Relaxed structures: BaSi2

In BaSi2, one Si atom in 24 was replaced by Ga, Ge or As. All runs used one cell of 36 atoms, in which the atoms and the lattice relaxed.

BaSi2 (P6/mmm), relaxed in PBEsol (GPAW):
{"group": "P6/mmm", "cell": {"a": 4.102, "c": 5.007}, "sites": [["Ba", "1a", 0, 0, 0], ["Si", "2d", "1/3", "2/3", 0.5]]}

Ga substituting for Si in BaSi2 (P6/mmm), 1 in 24, relaxed in PBEsol (GPAW) (doubtful: the cells may differ in a second way, such as a distortion that only some of them made, so their differences needn't come from the stated change):
{"group": "R32", "cell": {"a": 14.224, "c": 15.113}, "sites": [["Ba", "9d", 0, 0.1669, 0], ["Ba", "9d", 0, 0.6662, 0], ["Ba", "18f", 0.0022, 0.1704, 0.667], ["Ga", "3b", 0, 0, 0.5], ["Si", "6c", 0, 0, 0.184], ["Si", "9e", 0, 0.3346, 0.5], ["Si", "9e", 0, 0.5014, 0.5], ["Si", "9e", 0, 0.8295, 0.5], ["Si", "18f", 0.0005, 0.835, 0.1565], ["Si", "18f", 0.0022, 0.5007, 0.8398]]}

Ge substituting for Si in BaSi2 (P6/mmm), 1 in 24, relaxed in PBEsol (GPAW) (doubtful: the cells may differ in a second way, such as a distortion that only some of them made, so their differences needn't come from the stated change):
{"group": "R32", "cell": {"a": 14.233, "c": 15.079}, "sites": [["Ba", "9d", 0, 0.1678, 0], ["Ba", "9d", 0, 0.6692, 0], ["Ba", "18f", 0.0015, 0.1681, 0.3343], ["Ge", "3b", 0, 0, 0.5], ["Si", "6c", 0, 0, 0.1529], ["Si", "9e", 0, 0.3315, 0.5], ["Si", "9e", 0, 0.4976, 0.5], ["Si", "9e", 0, 0.8274, 0.5], ["Si", "18f", 0.0025, 0.8363, 0.8227], ["Si", "18f", 0.0034, 0.5029, 0.8288]]}

As substituting for Si in BaSi2 (P6/mmm), 1 in 24, relaxed in PBEsol (GPAW):
{"group": "R32", "cell": {"a": 14.416, "c": 14.858}, "sites": [["As", "3b", 0, 0, 0.5], ["Ba", "9d", 0, 0.1665, 0], ["Ba", "9d", 0, 0.6688, 0], ["Ba", "18f", 0, 0.1666, 0.3353], ["Si", "6c", 0, 0, 0.1649], ["Si", "9e", 0, 0.3317, 0.5], ["Si", "9e", 0, 0.4974, 0.5], ["Si", "9e", 0, 0.8239, 0.5], ["Si", "18f", 0.0028, 0.8362, 0.8311], ["Si", "18f", 0.0048, 0.5038, 0.8339]]}
